Cd3Hg5S8 (P3m1)

This crystal was built from Cd3Zn5S8 (P3m1; itself made from ZnS by substitution) by replacing Zn by Hg.

Method
The geometry is from PBEsol (VASP, 450 eV cutoff) under symmetry constraints. Values from the machine-learned potential PET-MAD-S 1.6 follow a separate relaxation.

Computing times, on virtual CPUs of a shared server
Method | k-points | One run
PBEsol (VASP) | 8×8×1 | 4.8 min on 1 CPU
PET-MAD-S 1.6 | n/a | under 1 s on 1 CPU
One run is the wall time to compute the 16-atom cell from scratch, at fixed geometry with those k-points, plus any analysis of its bands, orbitals and charges, which differs between methods.

The formation energy's elemental references include the S8 molecule.

Properties
Property | Method and value
Formation energy (eV/atom) | PBEsol gives −0.340, PET-MAD-S 1.6 gives −0.452
Volume per atom (Å³) | PBEsol gives 25.26, PET-MAD-S 1.6 gives 25.86
Bulk modulus (GPa) | PET-MAD-S 1.6 gives 56

It has no band gap in PBEsol.

Stability
At 0 K, PET-MAD-S 1.6 finds no imaginary vibration in a supercell of 64 atoms.

Structure
The crystal is trigonal (P3m1). Its primitive cell in POSCAR format:
Cd3Hg5S8
1.0
4.152 0 0
-2.076 -3.5957 0
0 0 -27.069
S Hg Cd
8 5 3
Direct
0.6667 0.3333 0.4055
0 0 0.0326
0.3333 0.6667 0.7813
0 0 0.6553
0.3333 0.6667 0.156
0.3333 0.6667 0.5293
0 0 0.2819
0.6667 0.3333 0.907
0.3333 0.6667 0.2503
0.3333 0.6667 0.8755
0.6667 0.3333 0.0013
0 0 0.7495
0.3333 0.6667 0.6234
0 0 0.1263
0.6667 0.3333 0.4991
0 0 0.3754

Cd has 4 S at 2.53 to 2.54 Å; Hg has 4 S at 2.54 to 2.55 Å.